Relaxed structures: ScSe

A uniaxial stress strained ScSe along [110]. Positive strain is tensile. The atoms and the rest of the lattice relaxed, so that the only stress is the imposed one.

ScSe (Fm-3m), -0.75% uniaxial strain along [110], relaxed in PBEsol (our DFT code):
{"group": "Immm", "cell": {"a": 3.786, "b": 3.834, "c": 5.396}, "sites": [["Sc", "2a", 0, 0, 0], ["Se", "2c", 0, 0, 0.5]]}

ScSe (Fm-3m), -0.75% uniaxial strain along [110], relaxed in PBE (VASP):
{"group": "Immm", "cell": {"a": 3.846, "b": 3.894, "c": 5.482}, "sites": [["Sc", "2a", 0, 0, 0], ["Se", "2c", 0, 0, 0.5]]}

ScSe (Fm-3m), -0.75% uniaxial strain along [110], relaxed in r2SCAN (our DFT code):
{"group": "Immm", "cell": {"a": 3.832, "b": 3.878, "c": 5.461}, "sites": [["Sc", "2a", 0, 0, 0], ["Se", "2c", 0, 0, 0.5]]}

ScSe (Fm-3m), +0.75% uniaxial strain along [110], relaxed in PBEsol (our DFT code):
{"group": "Immm", "cell": {"a": 3.796, "b": 3.843, "c": 5.393}, "sites": [["Sc", "2a", 0, 0, 0], ["Se", "2c", 0, 0, 0.5]]}

ScSe (Fm-3m), +0.75% uniaxial strain along [110], relaxed in PBE (VASP):
{"group": "Immm", "cell": {"a": 3.856, "b": 3.904, "c": 5.478}, "sites": [["Sc", "2a", 0, 0, 0], ["Se", "2c", 0, 0, 0.5]]}

ScSe (Fm-3m), +0.75% uniaxial strain along [110], relaxed in r2SCAN (our DFT code):
{"group": "Immm", "cell": {"a": 3.843, "b": 3.89, "c": 5.458}, "sites": [["Sc", "2a", 0, 0, 0], ["Se", "2c", 0, 0, 0.5]]}

ScSe (Fm-3m), +1.5% uniaxial strain along [110], relaxed in PBEsol (our DFT code):
{"group": "Immm", "cell": {"a": 3.778, "b": 3.872, "c": 5.392}, "sites": [["Sc", "2a", 0, 0, 0], ["Se", "2c", 0, 0, 0.5]]}

ScSe (Fm-3m), +1.5% uniaxial strain along [110], relaxed in PBE (VASP):
{"group": "Immm", "cell": {"a": 3.837, "b": 3.933, "c": 5.477}, "sites": [["Sc", "2a", 0, 0, 0], ["Se", "2c", 0, 0, 0.5]]}

ScSe (Fm-3m), +1.5% uniaxial strain along [110], relaxed in r2SCAN (our DFT code):
{"group": "Immm", "cell": {"a": 3.826, "b": 3.919, "c": 5.456}, "sites": [["Sc", "2a", 0, 0, 0], ["Se", "2c", 0, 0, 0.5]]}

ScSe (Fm-3m), +1.5% uniaxial strain along [110], other dimensions held, relaxed in PBEsol (our DFT code):
{"group": "Immm", "cell": {"a": 3.815, "b": 3.872, "c": 5.395}, "sites": [["Sc", "2a", 0, 0, 0], ["Se", "2c", 0, 0, 0.5]]}

ScSe (Fm-3m), +1.5% uniaxial strain along [110], other dimensions held, relaxed in PBE (VASP):
{"group": "Immm", "cell": {"a": 3.875, "b": 3.933, "c": 5.48}, "sites": [["Sc", "2a", 0, 0, 0], ["Se", "2c", 0, 0, 0.5]]}

ScSe (Fm-3m), +1.5% uniaxial strain along [110], other dimensions held, relaxed in r2SCAN (our DFT code):
{"group": "Immm", "cell": {"a": 3.861, "b": 3.919, "c": 5.46}, "sites": [["Sc", "2a", 0, 0, 0], ["Se", "2c", 0, 0, 0.5]]}
